Relaxed structures: TiO2

A uniaxial stress strained TiO2 along [001]. Positive strain is tensile. The atoms and the rest of the lattice relaxed, so that the only stress is the imposed one.

TiO2 (Pnma), relaxed in HSE06:
{"group": "Pnma", "cell": {"a": 9.428, "b": 2.954, "c": 4.893}, "sites": [["O", "4c", 0.0321, 0.75, 0.1999], ["O", "4c", 0.2315, 0.75, 0.8559], ["Ti", "4c", 0.1377, 0.25, 0.0664]]}

TiO2 (Pnma), relaxed in r2SCAN+D3(BJ):
{"group": "Pnma", "cell": {"a": 9.317, "b": 2.952, "c": 4.846}, "sites": [["O", "4c", 0.0219, 0.75, 0.2124], ["O", "4c", 0.238, 0.75, 0.8949], ["Ti", "4c", 0.1353, 0.25, 0.0982]]}

TiO2 (Pnma), -2.4% uniaxial strain along [001], relaxed in HSE06:
{"group": "Pnma", "cell": {"a": 9.529, "b": 2.958, "c": 4.776}, "sites": [["O", "4c", 0.0335, 0.75, 0.2039], ["O", "4c", 0.2286, 0.75, 0.8472], ["Ti", "4c", 0.1365, 0.25, 0.0617]]}

TiO2 (Pnma), -2.4% uniaxial strain along [001], relaxed in r2SCAN+D3(BJ):
{"group": "Pnma", "cell": {"a": 9.439, "b": 2.959, "c": 4.729}, "sites": [["O", "4c", 0.0238, 0.75, 0.2167], ["O", "4c", 0.2343, 0.75, 0.8854], ["Ti", "4c", 0.1341, 0.25, 0.0936]]}

TiO2 (Pnma), -1.2% uniaxial strain along [001], relaxed in HSE06:
{"group": "Pnma", "cell": {"a": 9.483, "b": 2.956, "c": 4.834}, "sites": [["O", "4c", 0.033, 0.75, 0.2017], ["O", "4c", 0.2299, 0.75, 0.8508], ["Ti", "4c", 0.1371, 0.25, 0.0635]]}

TiO2 (Pnma), -1.2% uniaxial strain along [001], relaxed in PBEsol:
{"group": "Pnma", "cell": {"a": 9.449, "b": 2.948, "c": 4.839}, "sites": [["O", "4c", 0.029, 0.75, 0.2075], ["O", "4c", 0.2319, 0.75, 0.8635], ["Ti", "4c", 0.1362, 0.25, 0.0741]]}

TiO2 (Pnma), -1.2% uniaxial strain along [001], relaxed in r2SCAN:
{"group": "Pnma", "cell": {"a": 9.463, "b": 2.962, "c": 4.828}, "sites": [["O", "4c", 0.0274, 0.75, 0.2095], ["O", "4c", 0.2335, 0.75, 0.8737], ["Ti", "4c", 0.1359, 0.25, 0.0841]]}

TiO2 (Pnma), -1.2% uniaxial strain along [001], relaxed in r2SCAN+D3(BJ):
{"group": "Pnma", "cell": {"a": 9.376, "b": 2.956, "c": 4.787}, "sites": [["O", "4c", 0.0226, 0.75, 0.2147], ["O", "4c", 0.2363, 0.75, 0.8913], ["Ti", "4c", 0.1347, 0.25, 0.0967]]}

TiO2 (Pnma), +1.2% uniaxial strain along [001], relaxed in HSE06:
{"group": "Pnma", "cell": {"a": 9.377, "b": 2.951, "c": 4.952}, "sites": [["O", "4c", 0.0316, 0.75, 0.1979], ["O", "4c", 0.233, 0.75, 0.8594], ["Ti", "4c", 0.1384, 0.25, 0.0684]]}

TiO2 (Pnma), +1.2% uniaxial strain along [001], relaxed in PBEsol:
{"group": "Pnma", "cell": {"a": 9.329, "b": 2.943, "c": 4.956}, "sites": [["O", "4c", 0.0271, 0.75, 0.2034], ["O", "4c", 0.2354, 0.75, 0.8729], ["Ti", "4c", 0.1375, 0.25, 0.079]]}

TiO2 (Pnma), +1.2% uniaxial strain along [001], relaxed in r2SCAN:
{"group": "Pnma", "cell": {"a": 9.348, "b": 2.957, "c": 4.945}, "sites": [["O", "4c", 0.0258, 0.75, 0.2053], ["O", "4c", 0.2367, 0.75, 0.8816], ["Ti", "4c", 0.1372, 0.25, 0.088]]}

TiO2 (Pnma), +1.2% uniaxial strain along [001], relaxed in r2SCAN+D3(BJ):
{"group": "Pnma", "cell": {"a": 9.264, "b": 2.949, "c": 4.903}, "sites": [["O", "4c", 0.0215, 0.75, 0.2101], ["O", "4c", 0.2394, 0.75, 0.897], ["Ti", "4c", 0.136, 0.25, 0.099]]}

TiO2 (Pnma), +2.4% uniaxial strain along [001], relaxed in HSE06:
{"group": "Pnma", "cell": {"a": 9.32, "b": 2.95, "c": 5.01}, "sites": [["O", "4c", 0.0309, 0.75, 0.1957], ["O", "4c", 0.2344, 0.75, 0.8626], ["Ti", "4c", 0.1391, 0.25, 0.0701]]}

TiO2 (Pnma), +2.4% uniaxial strain along [001], relaxed in PBEsol:
{"group": "Pnma", "cell": {"a": 9.276, "b": 2.941, "c": 5.015}, "sites": [["O", "4c", 0.0268, 0.75, 0.201], ["O", "4c", 0.2367, 0.75, 0.875], ["Ti", "4c", 0.1382, 0.25, 0.0796]]}

TiO2 (Pnma), +2.4% uniaxial strain along [001], relaxed in r2SCAN:
{"group": "Pnma", "cell": {"a": 9.296, "b": 2.954, "c": 5.004}, "sites": [["O", "4c", 0.0256, 0.75, 0.2029], ["O", "4c", 0.2379, 0.75, 0.8833], ["Ti", "4c", 0.1379, 0.25, 0.0885]]}

TiO2 (Pnma), +2.4% uniaxial strain along [001], relaxed in r2SCAN+D3(BJ):
{"group": "Pnma", "cell": {"a": 9.216, "b": 2.947, "c": 4.961}, "sites": [["O", "4c", 0.0214, 0.75, 0.2075], ["O", "4c", 0.2404, 0.75, 0.8975], ["Ti", "4c", 0.1368, 0.25, 0.0986]]}

TiO2 (Pnma), +2.4% uniaxial strain along [001], other dimensions held, relaxed in HSE06:
{"group": "Pnma", "cell": {"a": 9.428, "b": 2.953, "c": 5.01}, "sites": [["O", "4c", 0.0346, 0.75, 0.1925], ["O", "4c", 0.2314, 0.75, 0.849], ["Ti", "4c", 0.1395, 0.25, 0.0607]]}

TiO2 (Pnma), +2.4% uniaxial strain along [001], other dimensions held, relaxed in PBEsol:
{"group": "Pnma", "cell": {"a": 9.388, "b": 2.945, "c": 5.015}, "sites": [["O", "4c", 0.031, 0.75, 0.1976], ["O", "4c", 0.2333, 0.75, 0.8591], ["Ti", "4c", 0.1387, 0.25, 0.0686]]}

TiO2 (Pnma), +2.4% uniaxial strain along [001], other dimensions held, relaxed in r2SCAN:
{"group": "Pnma", "cell": {"a": 9.405, "b": 2.959, "c": 5.004}, "sites": [["O", "4c", 0.0295, 0.75, 0.1999], ["O", "4c", 0.2347, 0.75, 0.8687], ["Ti", "4c", 0.1385, 0.25, 0.0786]]}

TiO2 (Pnma), +2.4% uniaxial strain along [001], other dimensions held, relaxed in r2SCAN+D3(BJ):
{"group": "Pnma", "cell": {"a": 9.321, "b": 2.952, "c": 4.961}, "sites": [["O", "4c", 0.0251, 0.75, 0.2052], ["O", "4c", 0.2375, 0.75, 0.8845], ["Ti", "4c", 0.1373, 0.25, 0.0899]]}
